Hexagonal BaSr2Cl6 from first principles

This crystal was built from BaCl2 (P-62m) by replacing 66.7% of the Ba by Sr in an ordered pattern.

How was it computed?
Quantum ESPRESSO relaxed the cell in PBEsol, with GBRV 1.5 ultrasoft PBEsol pseudopotentials, cutoffs of 40 Ry for the orbitals and 320 Ry for the density, and Gaussian smearing of 0.02 eV. That geometry also served for the hybrid HSE06@PBE (GPAW) and rSCAN (GPAW).

Computing times, on virtual CPUs of a shared server
Method | k-points | One run
PBEsol (Quantum ESPRESSO) | 4×4×6 | not given
rSCAN (GPAW) | 4×4×6 | 4.1 min on 2 CPUs
HSE06@PBE (GPAW) | 2×2×4 | 79 s on 2 CPUs
One run is the wall time to compute the 9-atom cell from scratch, at fixed geometry with those k-points, plus any analysis of its bands, orbitals and charges, which differs between methods.

Where are the atoms?
Hexagonal, P-6 (No. 174), with a = 7.782 Å, c = 4.400 Å
Cl 3j (0.0111, 0.2576, 0), 3k (0.0093, 0.5962, 1/2)
Sr 1b (0, 0, 1/2), 1c (1/3, 2/3, 0)
Ba 1e (2/3, 1/3, 0)

What does the calculation predict?
Property | Method and value
Band gap (eV) | PBEsol gives 4.42, HSE06@PBE gives 5.88, rSCAN gives 5.05
Formation energy (eV/atom) | PBEsol gives −2.586
Volume per atom (Å³) | PBEsol gives 25.64
Mean static permittivity | PBEsol gives 11.7
Bulk modulus (GPa) | PBEsol gives 42
Harmonic-mean electron mass (m_e) | PBEsol gives 0.573, rSCAN gives 0.583
Harmonic-mean hole mass (m_e) | rSCAN gives 1.34
Long-wavelength refractive index | PBEsol gives 1.85
Shear modulus (GPa) | PBEsol gives 18
Debye temperature from elasticity (K) | PBEsol gives 245

In PBEsol the gap is direct; the valence edge is mainly Cl p; the conduction edge is mainly Ba d and Sr d.

What is known of its stability?
At 0 K, PBEsol finds no imaginary vibration at the zone centre.